Relaxed structures: HgTe

The amount of As in HgTe was varied, by putting it in place of one Te atom in cells of 54, 32 and 16 atoms. In each cell the atoms and the lattice relaxed.

HgTe (F-43m), relaxed in GAM (VASP):
{"group": "F-43m", "cell": {"a": 6.813}, "sites": [["Hg", "4a", 0, 0, 0], ["Te", "4c", 0.25, 0.25, 0.25]]}

HgTe (F-43m), relaxed in r2SCAN+D4 (our DFT code):
{"group": "F-43m", "cell": {"a": 6.544}, "sites": [["Hg", "4a", 0, 0, 0], ["Te", "4c", 0.25, 0.25, 0.25]]}

As substituting for Te in HgTe (F-43m), 3.7% As, relaxed in r2SCAN (our DFT code) (doubtful: the k-mesh, or the interpolation on it, may be too coarse):
{"group": "F-43m", "cell": {"a": 19.663}, "sites": [["As", "4d", 0.25, 0.25, 0.75], ["Hg", "4a", 0, 0, 0], ["Hg", "16e", 0.1672, 0.1672, 0.3328], ["Hg", "16e", 0.1743, 0.1743, 0.6743], ["Hg", "24f", 0, 0, 0.3329], ["Hg", "48h", 0.0015, 0.1662, 0.8338], ["Te", "16e", 0.0834, 0.0834, 0.0834], ["Te", "16e", 0.0835, 0.0835, 0.4165], ["Te", "24g", 0.0826, 0.25, 0.25], ["Te", "48h", 0.0844, 0.0844, 0.7486]]}

As substituting for Te in HgTe (F-43m), 3.7% As, relaxed in PBEsol (our DFT code) (doubtful: the k-mesh, or the interpolation on it, may be too coarse):
{"group": "F-43m", "cell": {"a": 19.474}, "sites": [["As", "4d", 0.25, 0.25, 0.75], ["Hg", "4a", 0, 0, 0], ["Hg", "16e", 0.1671, 0.1671, 0.3329], ["Hg", "16e", 0.1738, 0.1738, 0.6738], ["Hg", "24f", 0, 0, 0.3328], ["Hg", "48h", 0.0014, 0.1663, 0.8337], ["Te", "16e", 0.0834, 0.0834, 0.0834], ["Te", "16e", 0.0834, 0.0834, 0.4166], ["Te", "24g", 0.0826, 0.25, 0.25], ["Te", "48h", 0.0845, 0.0845, 0.7486]]}

As substituting for Te in HgTe (F-43m), 3.7% As, relaxed in GAM (VASP) (doubtful: the k-mesh, or the interpolation on it, may be too coarse):
{"group": "F-43m", "cell": {"a": 20.386}, "sites": [["As", "4d", 0.25, 0.25, 0.75], ["Hg", "4a", 0, 0, 0], ["Hg", "16e", 0.1673, 0.1673, 0.3327], ["Hg", "16e", 0.1741, 0.1741, 0.6741], ["Hg", "24f", 0, 0, 0.3331], ["Hg", "48h", 0.0014, 0.1662, 0.8338], ["Te", "16e", 0.0834, 0.0834, 0.0834], ["Te", "16e", 0.0835, 0.0835, 0.4165], ["Te", "24g", 0.0827, 0.25, 0.25], ["Te", "48h", 0.0842, 0.0842, 0.749]]}

As substituting for Te in HgTe (F-43m), 3.7% As, relaxed in r2SCAN+D4 (our DFT code) (doubtful: the k-mesh, or the interpolation on it, may be too coarse):
{"group": "F-43m", "cell": {"a": 19.575}, "sites": [["As", "4d", 0.25, 0.25, 0.75], ["Hg", "4a", 0, 0, 0], ["Hg", "16e", 0.1672, 0.1672, 0.3328], ["Hg", "16e", 0.1742, 0.1742, 0.6742], ["Hg", "24f", 0, 0, 0.3329], ["Hg", "48h", 0.0016, 0.1662, 0.8338], ["Te", "16e", 0.0835, 0.0835, 0.0835], ["Te", "16e", 0.0835, 0.0835, 0.4165], ["Te", "24g", 0.0826, 0.25, 0.25], ["Te", "48h", 0.0845, 0.0845, 0.7485]]}

As substituting for Te in HgTe (F-43m), 3.7% As, relaxed in LDA (CP2K) (doubtful: the k-mesh, or the interpolation on it, may be too coarse):
{"group": "F-43m", "cell": {"a": 19.369}, "sites": [["As", "4d", 0.25, 0.25, 0.75], ["Hg", "4a", 0, 0, 0], ["Hg", "16e", 0.1671, 0.1671, 0.3329], ["Hg", "16e", 0.1739, 0.1739, 0.6739], ["Hg", "24f", 0, 0, 0.3328], ["Hg", "48h", 0.0014, 0.1663, 0.8337], ["Te", "16e", 0.0834, 0.0834, 0.0834], ["Te", "16e", 0.0834, 0.0834, 0.4166], ["Te", "24g", 0.0826, 0.25, 0.25], ["Te", "48h", 0.0846, 0.0846, 0.7485]]}

As substituting for Te in HgTe (F-43m), 6.25% As, relaxed in r2SCAN (our DFT code):
{"group": "I-43m", "cell": {"a": 13.07}, "sites": [["As", "2a", 0, 0, 0], ["Hg", "8c", 0.1138, 0.1138, 0.1138], ["Hg", "24g", 0.1255, 0.1255, 0.6267], ["Te", "6b", 0, 0, 0.5], ["Te", "24g", 0.0023, 0.2484, 0.2484]]}

As substituting for Te in HgTe (F-43m), 6.25% As, relaxed in PBEsol (our DFT code):
{"group": "I-43m", "cell": {"a": 12.944}, "sites": [["As", "2a", 0, 0, 0], ["Hg", "8c", 0.1144, 0.1144, 0.1144], ["Hg", "24g", 0.1256, 0.1256, 0.6264], ["Te", "6b", 0, 0, 0.5], ["Te", "24g", 0.0022, 0.2483, 0.2483]]}

As substituting for Te in HgTe (F-43m), 6.25% As, relaxed in GAM (VASP):
{"group": "I-43m", "cell": {"a": 13.557}, "sites": [["As", "2a", 0, 0, 0], ["Hg", "8c", 0.114, 0.114, 0.114], ["Hg", "24g", 0.1258, 0.1258, 0.6261], ["Te", "6b", 0, 0, 0.5], ["Te", "24g", 0.0012, 0.2486, 0.2486]]}

As substituting for Te in HgTe (F-43m), 6.25% As, relaxed in r2SCAN+D4 (our DFT code):
{"group": "I-43m", "cell": {"a": 13.012}, "sites": [["As", "2a", 0, 0, 0], ["Hg", "8c", 0.1138, 0.1138, 0.1138], ["Hg", "24g", 0.1255, 0.1255, 0.6268], ["Te", "6b", 0, 0, 0.5], ["Te", "24g", 0.0025, 0.2484, 0.2484]]}

As substituting for Te in HgTe (F-43m), 6.25% As, relaxed in LDA (CP2K):
{"group": "I-43m", "cell": {"a": 12.875}, "sites": [["As", "2a", 0, 0, 0], ["Hg", "8c", 0.1143, 0.1143, 0.1143], ["Hg", "24g", 0.1256, 0.1256, 0.6265], ["Te", "6b", 0, 0, 0.5], ["Te", "24g", 0.0024, 0.2483, 0.2483]]}

As substituting for Te in HgTe (F-43m), 12.5% As, relaxed in r2SCAN (our DFT code):
{"group": "F-43m", "cell": {"a": 12.997}, "sites": [["As", "4d", 0.25, 0.25, 0.75], ["Hg", "16e", 0.123, 0.123, 0.123], ["Hg", "16e", 0.1354, 0.1354, 0.6354], ["Te", "4c", 0.25, 0.25, 0.25], ["Te", "24f", 0, 0, 0.2537]]}

As substituting for Te in HgTe (F-43m), 12.5% As, relaxed in PBEsol (our DFT code):
{"group": "F-43m", "cell": {"a": 12.873}, "sites": [["As", "4d", 0.25, 0.25, 0.75], ["Hg", "16e", 0.1232, 0.1232, 0.1232], ["Hg", "16e", 0.1348, 0.1348, 0.6348], ["Te", "4c", 0.25, 0.25, 0.25], ["Te", "24f", 0, 0, 0.2537]]}

As substituting for Te in HgTe (F-43m), 12.5% As, relaxed in LDA (GPAW):
{"group": "F-43m", "cell": {"a": 12.719}, "sites": [["As", "4d", 0.25, 0.25, 0.75], ["Hg", "16e", 0.1233, 0.1233, 0.1233], ["Hg", "16e", 0.1343, 0.1343, 0.6343], ["Te", "4c", 0.25, 0.25, 0.25], ["Te", "24f", 0, 0, 0.2537]]}

As substituting for Te in HgTe (F-43m), 12.5% As, relaxed in GAM (VASP):
{"group": "F-43m", "cell": {"a": 13.491}, "sites": [["As", "4d", 0.25, 0.25, 0.75], ["Hg", "16e", 0.1232, 0.1232, 0.1232], ["Hg", "16e", 0.1352, 0.1352, 0.6352], ["Te", "4c", 0.25, 0.25, 0.25], ["Te", "24f", 0, 0, 0.2527]]}

As substituting for Te in HgTe (F-43m), 12.5% As, relaxed in r2SCAN+D4 (our DFT code):
{"group": "F-43m", "cell": {"a": 12.938}, "sites": [["As", "4d", 0.25, 0.25, 0.75], ["Hg", "16e", 0.123, 0.123, 0.123], ["Hg", "16e", 0.1354, 0.1354, 0.6354], ["Te", "4c", 0.25, 0.25, 0.25], ["Te", "24f", 0, 0, 0.2539]]}

As substituting for Te in HgTe (F-43m), 12.5% As, relaxed in HSE06 (our DFT code):
{"group": "F-43m", "cell": {"a": 12.956}, "sites": [["As", "4d", 0.25, 0.25, 0.75], ["Hg", "16e", 0.1231, 0.1231, 0.1231], ["Hg", "16e", 0.1352, 0.1352, 0.6352], ["Te", "4c", 0.25, 0.25, 0.25], ["Te", "24f", 0, 0, 0.2536]]}
